La3SbBi2 (P-3m1)

This crystal was built from Y3PBi2 (P-3m1) by replacing P by Sb, then replacing Y by La.

How was it computed?
We optimised the atoms and lattice with plane-wave r2SCAN in our DFT code, keeping the symmetry. For comparison we relaxed it with the hybrid HSE06 (our DFT code), PBEsol (VASP) and r2SCAN+SOC (our DFT code).

Computing times, on virtual CPUs of a shared Intel Xeon server
Method | k-points | One run
r2SCAN (our DFT code) | 10×10×4 | 2.6 min on 2 CPUs
r2SCAN (VASP) | 10×10×4 | not given
PBEsol (VASP) | 10×10×4 | not given
r2SCAN+SOC (our DFT code) | 10×10×4 | 2.1 min on 2 CPUs
HSE06 (our DFT code) | 8×8×3 | 72 s on 6 CPUs
HSE03+SOC (our DFT code) | 8×8×3 | 7.6 min on 16 CPUs
One run is the wall time to compute the 6-atom cell from scratch, at fixed geometry with those k-points, plus any analysis of its bands, orbitals and charges, which differs between methods.

HSE06 tends to make a metal's bands too wide and its moments too large, so a GGA is often nearer to measurement. The density of states is a broadened average over interpolated bands, and can be 20% or more from the value at the Fermi level itself.

What does the calculation predict?
Property | Method and value
Formation energy (eV/atom) | r2SCAN gives −1.387, HSE06 gives −1.382, PBEsol gives −1.127, r2SCAN+SOC gives −1.381
Volume per atom (Å³) | r2SCAN gives 36.41, HSE06 gives 35.92, PBEsol gives 34.63, r2SCAN+SOC gives 36.22
Bulk modulus (GPa) | HSE06 gives 53
Density of states at E_F (states/eV per atom) | r2SCAN gives 0.08, HSE06 gives 0.08, PBEsol gives 0.16, r2SCAN+SOC gives 0.14
Shear modulus (GPa) | HSE06 gives 31
Debye temperature from elasticity (K) | HSE06 gives 206
Highest phonon at Γ (cm⁻¹) | HSE06 gives 148

It has no band gap in r2SCAN, and the states at the Fermi level are mainly La d and Bi p. It has none in HSE06 or HSE03+SOC either.

What is known of its stability?
At 0 K, LDA in our DFT code finds no imaginary vibration at the zone centre.

Where are the atoms?
The crystal is trigonal (P-3m1). Its primitive cell in POSCAR format:
La3SbBi2
1.0
4.6867 0 0
-2.3434 4.0588 0
0 0 11.4833
Sb La Bi
1 3 2
Direct
0 0 0.5
0 0 0
0.3333 0.6667 0.337
0.6667 0.3333 0.663
0.3333 0.6667 0.8318
0.6667 0.3333 0.1682